Relaxed structures: IrPt11Pd8Si10

A second Ir atom was put on Pt sites at different distances from the first, in Ir-doped Pt6Pd4Si5. All runs used one cell of 30 atoms, in which the atoms and the lattice relaxed.

IrPt11Pd8Si10 (C2), relaxed in r2SCAN:
{"group": "C2", "cell": {"a": 5.7, "b": 28.221, "c": 5.708, "beta": 90.06}, "sites": [["Ir", "2a", 0, 0.6001, 0], ["Pd", "2a", 0, 0.2001, 0], ["Pd", "2a", 0, 0.4992, 0], ["Pd", "2a", 0, 0.701, 0], ["Pd", "2a", 0, 0.8, 0], ["Pd", "2b", 0, 0.0005, 0.5], ["Pd", "2b", 0, 0.1997, 0.5], ["Pd", "2b", 0, 0.2998, 0.5], ["Pd", "2b", 0, 0.7, 0.5], ["Pt", "2a", 0, 0.0002, 0], ["Pt", "2a", 0, 0.1004, 0], ["Pt", "2a", 0, 0.2994, 0], ["Pt", "2a", 0, 0.3997, 0], ["Pt", "2a", 0, 0.9, 0], ["Pt", "2b", 0, 0.1001, 0.5], ["Pt", "2b", 0, 0.3999, 0.5], ["Pt", "2b", 0, 0.5002, 0.5], ["Pt", "2b", 0, 0.6004, 0.5], ["Pt", "2b", 0, 0.7994, 0.5], ["Pt", "2b", 0, 0.8999, 0.5], ["Si", "4c", 0.2446, 0.6487, 0.2446], ["Si", "4c", 0.2448, 0.5511, 0.7552], ["Si", "4c", 0.249, 0.95, 0.749], ["Si", "4c", 0.2492, 0.2505, 0.2508], ["Si", "4c", 0.25, 0.8497, 0.2499]]}

IrPt11Pd8Si10 (C2), relaxed in PBEsol:
{"group": "C2", "cell": {"a": 5.679, "b": 28.105, "c": 5.683, "beta": 90.05}, "sites": [["Ir", "2a", 0, 0.6002, 0], ["Pd", "2a", 0, 0.2001, 0], ["Pd", "2a", 0, 0.4993, 0], ["Pd", "2a", 0, 0.701, 0], ["Pd", "2a", 0, 0.8, 0], ["Pd", "2b", 0, 0.0005, 0.5], ["Pd", "2b", 0, 0.1997, 0.5], ["Pd", "2b", 0, 0.2998, 0.5], ["Pd", "2b", 0, 0.7, 0.5], ["Pt", "2a", 0, 0.0002, 0], ["Pt", "2a", 0, 0.1005, 0], ["Pt", "2a", 0, 0.2993, 0], ["Pt", "2a", 0, 0.3997, 0], ["Pt", "2a", 0, 0.9, 0], ["Pt", "2b", 0, 0.1001, 0.5], ["Pt", "2b", 0, 0.3999, 0.5], ["Pt", "2b", 0, 0.5002, 0.5], ["Pt", "2b", 0, 0.6005, 0.5], ["Pt", "2b", 0, 0.7993, 0.5], ["Pt", "2b", 0, 0.8998, 0.5], ["Si", "4c", 0.2449, 0.6492, 0.2449], ["Si", "4c", 0.2451, 0.551, 0.7549], ["Si", "4c", 0.2491, 0.9502, 0.749], ["Si", "4c", 0.2492, 0.2502, 0.2508], ["Si", "4c", 0.25, 0.8494, 0.2499]]}

IrPt5Pd4Si5 (C2), close pair, relaxed in r2SCAN:
{"group": "C2", "cell": {"a": 5.75, "b": 28.18, "c": 5.653, "beta": 90.04}, "sites": [["Ir", "2a", 0, 0.1002, 0], ["Ir", "2a", 0, 0.6, 0], ["Pd", "2a", 0, 0.2006, 0], ["Pd", "2a", 0, 0.4993, 0], ["Pd", "2a", 0, 0.7009, 0], ["Pd", "2a", 0, 0.8, 0], ["Pd", "2b", 0, 0.0005, 0.5], ["Pd", "2b", 0, 0.1997, 0.5], ["Pd", "2b", 0, 0.2998, 0.5], ["Pd", "2b", 0, 0.6994, 0.5], ["Pt", "2a", 0, 0.2994, 0], ["Pt", "2a", 0, 0.3998, 0], ["Pt", "2a", 0, 0.9, 0], ["Pt", "2a", 0, 0.9998, 0], ["Pt", "2b", 0, 0.1, 0.5], ["Pt", "2b", 0, 0.4001, 0.5], ["Pt", "2b", 0, 0.5009, 0.5], ["Pt", "2b", 0, 0.6005, 0.5], ["Pt", "2b", 0, 0.7993, 0.5], ["Pt", "2b", 0, 0.8999, 0.5], ["Si", "4c", 0.2496, 0.5525, 0.7599], ["Si", "4c", 0.2499, 0.2501, 0.2513], ["Si", "4c", 0.2499, 0.8498, 0.2498], ["Si", "4c", 0.25, 0.1473, 0.761], ["Si", "4c", 0.25, 0.9504, 0.7484]]}

IrPt5Pd4Si5 (C2), close pair, relaxed in PBEsol:
{"group": "C2", "cell": {"a": 5.724, "b": 28.07, "c": 5.633, "beta": 90.03}, "sites": [["Ir", "2b", 0, 0.1001, 0.5], ["Ir", "2b", 0, 0.6003, 0.5], ["Pd", "2a", 0, 0.1994, 0], ["Pd", "2a", 0, 0.5005, 0], ["Pd", "2a", 0, 0.6997, 0], ["Pd", "2a", 0, 0.7997, 0], ["Pd", "2b", 0, 0.2008, 0.5], ["Pd", "2b", 0, 0.2999, 0.5], ["Pd", "2b", 0, 0.7006, 0.5], ["Pd", "2b", 0, 0.9994, 0.5], ["Pt", "2a", 0, 0.0009, 0], ["Pt", "2a", 0, 0.1005, 0], ["Pt", "2a", 0, 0.2992, 0], ["Pt", "2a", 0, 0.3999, 0], ["Pt", "2a", 0, 0.6001, 0], ["Pt", "2a", 0, 0.9, 0], ["Pt", "2b", 0, 0.3999, 0.5], ["Pt", "2b", 0, 0.4998, 0.5], ["Pt", "2b", 0, 0.7994, 0.5], ["Pt", "2b", 0, 0.8998, 0.5], ["Si", "4c", 0.2497, 0.0523, 0.2594], ["Si", "4c", 0.2499, 0.7499, 0.7513], ["Si", "4c", 0.2499, 0.3496, 0.7499], ["Si", "4c", 0.25, 0.6478, 0.2603], ["Si", "4c", 0.25, 0.4505, 0.2485]]}

IrPt5Pd4Si5 (C2), middle pair, relaxed in r2SCAN:
{"group": "C2", "cell": {"a": 5.685, "b": 28.261, "c": 5.691, "beta": 90.05}, "sites": [["Ir", "2b", 0, 0.0999, 0.5], ["Ir", "2b", 0, 0.5003, 0.5], ["Pd", "2a", 0, 0.1998, 0], ["Pd", "2a", 0, 0.5006, 0], ["Pd", "2a", 0, 0.6997, 0], ["Pd", "2a", 0, 0.8, 0], ["Pd", "2b", 0, 0.201, 0.5], ["Pd", "2b", 0, 0.2999, 0.5], ["Pd", "2b", 0, 0.7001, 0.5], ["Pd", "2b", 0, 0.9993, 0.5], ["Pt", "2a", 0, 0.0002, 0], ["Pt", "2a", 0, 0.0996, 0], ["Pt", "2a", 0, 0.2993, 0], ["Pt", "2a", 0, 0.4001, 0], ["Pt", "2a", 0, 0.6001, 0], ["Pt", "2a", 0, 0.9006, 0], ["Pt", "2b", 0, 0.3995, 0.5], ["Pt", "2b", 0, 0.6009, 0.5], ["Pt", "2b", 0, 0.7994, 0.5], ["Pt", "2b", 0, 0.8998, 0.5], ["Si", "4c", 0.2433, 0.1484, 0.7449], ["Si", "4c", 0.2437, 0.4512, 0.2543], ["Si", "4c", 0.2492, 0.7504, 0.7508], ["Si", "4c", 0.2494, 0.8498, 0.2493], ["Si", "4c", 0.2497, 0.0502, 0.26]]}

IrPt5Pd4Si5 (C2), middle pair, relaxed in PBEsol:
{"group": "C2", "cell": {"a": 5.663, "b": 28.161, "c": 5.668, "beta": 90.03}, "sites": [["Ir", "2b", 0, 0.1, 0.5], ["Ir", "2b", 0, 0.5003, 0.5], ["Pd", "2a", 0, 0.1998, 0], ["Pd", "2a", 0, 0.5007, 0], ["Pd", "2a", 0, 0.6997, 0], ["Pd", "2a", 0, 0.7999, 0], ["Pd", "2b", 0, 0.2009, 0.5], ["Pd", "2b", 0, 0.2998, 0.5], ["Pd", "2b", 0, 0.7001, 0.5], ["Pd", "2b", 0, 0.9993, 0.5], ["Pt", "2a", 0, 0.0002, 0], ["Pt", "2a", 0, 0.0997, 0], ["Pt", "2a", 0, 0.2993, 0], ["Pt", "2a", 0, 0.4, 0], ["Pt", "2a", 0, 0.6001, 0], ["Pt", "2a", 0, 0.9006, 0], ["Pt", "2b", 0, 0.3994, 0.5], ["Pt", "2b", 0, 0.6009, 0.5], ["Pt", "2b", 0, 0.7994, 0.5], ["Pt", "2b", 0, 0.8998, 0.5], ["Si", "4c", 0.2438, 0.1488, 0.7453], ["Si", "4c", 0.2441, 0.4513, 0.254], ["Si", "4c", 0.2492, 0.7501, 0.7508], ["Si", "4c", 0.2495, 0.8496, 0.2493], ["Si", "4c", 0.2497, 0.0502, 0.2594]]}

IrPt5Pd4Si5 (C2), far pair, relaxed in r2SCAN:
{"group": "C2", "cell": {"a": 5.687, "b": 28.266, "c": 5.689, "beta": 90.09}, "sites": [["Ir", "2a", 0, 0.3997, 0], ["Ir", "2a", 0, 0.6001, 0], ["Pd", "2a", 0, 0.2, 0], ["Pd", "2a", 0, 0.4998, 0], ["Pd", "2a", 0, 0.701, 0], ["Pd", "2a", 0, 0.8, 0], ["Pd", "2b", 0, 0.1996, 0.5], ["Pd", "2b", 0, 0.2999, 0.5], ["Pd", "2b", 0, 0.7002, 0.5], ["Pd", "2b", 0, 0.9997, 0.5], ["Pt", "2a", 0, 0.0002, 0], ["Pt", "2a", 0, 0.1004, 0], ["Pt", "2a", 0, 0.2988, 0], ["Pt", "2a", 0, 0.9, 0], ["Pt", "2b", 0, 0.0999, 0.5], ["Pt", "2b", 0, 0.3999, 0.5], ["Pt", "2b", 0, 0.5002, 0.5], ["Pt", "2b", 0, 0.6004, 0.5], ["Pt", "2b", 0, 0.8001, 0.5], ["Pt", "2b", 0, 0.9, 0.5], ["Si", "4c", 0.2445, 0.6487, 0.2444], ["Si", "4c", 0.2451, 0.3508, 0.755], ["Si", "4c", 0.2453, 0.449, 0.2453], ["Si", "4c", 0.2455, 0.5509, 0.7545], ["Si", "4c", 0.2499, 0.2505, 0.2518]]}

IrPt5Pd4Si5 (C2), far pair, relaxed in PBEsol:
{"group": "C2", "cell": {"a": 5.665, "b": 28.157, "c": 5.667, "beta": 90.07}, "sites": [["Ir", "2a", 0, 0.3997, 0], ["Ir", "2a", 0, 0.6002, 0], ["Pd", "2a", 0, 0.2, 0], ["Pd", "2a", 0, 0.4999, 0], ["Pd", "2a", 0, 0.701, 0], ["Pd", "2a", 0, 0.8, 0], ["Pd", "2b", 0, 0.1996, 0.5], ["Pd", "2b", 0, 0.2998, 0.5], ["Pd", "2b", 0, 0.7002, 0.5], ["Pd", "2b", 0, 0.9998, 0.5], ["Pt", "2a", 0, 0.0002, 0], ["Pt", "2a", 0, 0.1004, 0], ["Pt", "2a", 0, 0.2988, 0], ["Pt", "2a", 0, 0.8999, 0], ["Pt", "2b", 0, 0.0999, 0.5], ["Pt", "2b", 0, 0.3999, 0.5], ["Pt", "2b", 0, 0.5002, 0.5], ["Pt", "2b", 0, 0.6005, 0.5], ["Pt", "2b", 0, 0.8001, 0.5], ["Pt", "2b", 0, 0.9, 0.5], ["Si", "4c", 0.2449, 0.6491, 0.2448], ["Si", "4c", 0.2453, 0.3506, 0.7548], ["Si", "4c", 0.2455, 0.4492, 0.2456], ["Si", "4c", 0.2457, 0.5508, 0.7542], ["Si", "4c", 0.2499, 0.2503, 0.2518]]}
